Orthorhombic Mg3CoF8 from first principles

The starting structure is that of MgF2 (P4_2/mnm), with 1/4 of the Mg replaced by Co in one ordered arrangement.

How was it computed?
We optimised the atoms and lattice with plane-wave PBEsol in VASP, keeping the symmetry. We then ran local-orbital PBE+U (SIESTA; U = 4 eV on Co 3d) on the result. For comparison we relaxed it with the machine-learned potential MACE-MPA-0.

Computing times, on virtual CPUs of a shared server
Method | k-points | One run
PBEsol (VASP) | 6×6×5 | not given
PBE+U (SIESTA) | 6×6×5 | 79 s on 4 CPUs
MACE-MPA-0 | n/a | under 1 s on 1 CPU
One run is the wall time to compute the 12-atom cell from scratch, at fixed geometry with those k-points, plus any analysis of its bands, orbitals and charges, which differs between methods.

The spins were started parallel, and another order may lie lower.

Where are the atoms?
The crystal is orthorhombic (Cmmm). Its primitive cell in fractional coordinates:
a, b, c = 4.637, 4.637, 6.157 Å; α, β, γ = 90°, 90°, 89.82°
F 0.3059 0.6941 0
F 0.8016 0.8016 0.2556
F 0.6941 0.3059 0
F 0.1984 0.1984 0.2556
F 0.3033 0.6967 0.5
F 0.8016 0.8016 0.7444
F 0.6967 0.3033 0.5
F 0.1984 0.1984 0.7444
Mg 0.5 0.5 0.2521
Mg 0.5 0.5 0.7479
Mg 0 0 0.5
Co 0 0 0

Mg has 6 F at 1.98 to 2.01 Å; Co has 6 F at 2.00 to 2.04 Å.

What is known of its stability?
At 0 K, MACE-MPA-0 finds no imaginary vibration in a supercell of 48 atoms.

What does the calculation predict?
Property | Method and value
Band gap (eV) | PBEsol gives 0.47, PBE+U gives 3.67
Formation energy (eV/atom) | PBEsol gives −3.083
Spin moment per atom (μB) | PBEsol gives 0.25, PBE+U gives 0.25
Volume per atom (Å³) | PBEsol gives 11.03, MACE-MPA-0 gives 11.65
Bulk modulus (GPa) | MACE-MPA-0 gives 90

In PBEsol the valence edge is mainly Co d; the conduction edge is mainly Co d.